Crystal record: IrRh2Ni2Al5 (R3m)

The starting structure is that of NiAl (Pm-3m), with 2/5 of the Ni replaced by Rh and 1/5 of the Ni replaced by Ir in one ordered arrangement.

Method
Our DFT code relaxed the cell in r2SCAN, with our DFT code's soft PAW datasets, plane waves to 500 eV, Gaussian smearing of 0.1 eV. A copy was also relaxed with PBEsol (our DFT code), the machine-learned potential MACE-MPA-0 and the hybrid HSE06 (our DFT code).

Computing times, on virtual CPUs of a shared AMD EPYC server
Method | k-points | One run
r2SCAN (our DFT code) | 9×9×9 | 2 min on 1 CPU
r2SCAN (VASP) | 9×9×9 | not given
PBEsol (our DFT code) | 9×9×9 | 68 s on 1 CPU
OFR2 (VASP) | 9×9×9 | not given
r2SCAN (our DFT code, second run) | 9×9×9 | 71 s on 1 CPU
HSE06 (our DFT code) | 9×9×9 | 1.7 min on 12 CPUs
MACE-MPA-0 | n/a | under 1 s on 1 CPU
One run is the wall time to compute the 10-atom cell from scratch, at fixed geometry with those k-points, plus any analysis of its bands, orbitals and charges, which differs between methods.

The properties listed below are for a state with no moment on Ni. HSE06 tends to make a metal's bands too wide and its moments too large, so a GGA is often nearer to measurement. The density of states is a broadened average over interpolated bands, and can be 20% or more from the value at the Fermi level itself.

Structure
data_IrRh2Ni2Al5
_symmetry_space_group_name_H-M 'R3m'
_symmetry_Int_Tables_number 160
_cell_length_a 4.159
_cell_length_b 4.159
_cell_length_c 25.56
_cell_angle_alpha 90
_cell_angle_beta 90
_cell_angle_gamma 120
loop_
_atom_site_label
_atom_site_fract_x
_atom_site_fract_y
_atom_site_fract_z
Al1 0 0 0.6962
Al2 0 0 0.2996
Al3 0 0 0.9036
Al4 0 0 0.5014
Al5 0 0 0.0991
Ni1 0 0 0.0018
Ni2 0 0 0.5985
Rh1 0 0 0.2007
Rh2 0 0 0.8003
Ir1 0 0 0.3988

Properties
Property | Method and value
Formation energy (eV/atom) | r2SCAN gives −0.924, PBEsol gives −0.872, MACE-MPA-0 gives −0.879, HSE06 gives −1.039
Bulk modulus (GPa) | PBEsol gives 201, MACE-MPA-0 gives 194
Density of states within 0.4 eV of E_F (states/eV per atom) | r2SCAN gives 0.40, PBEsol gives 0.41, HSE06 gives 0.30
Shear modulus (GPa) | PBEsol gives 49, MACE-MPA-0 gives 72

Stability
At 0 K, PBEsol finds no imaginary vibration at the zone centre.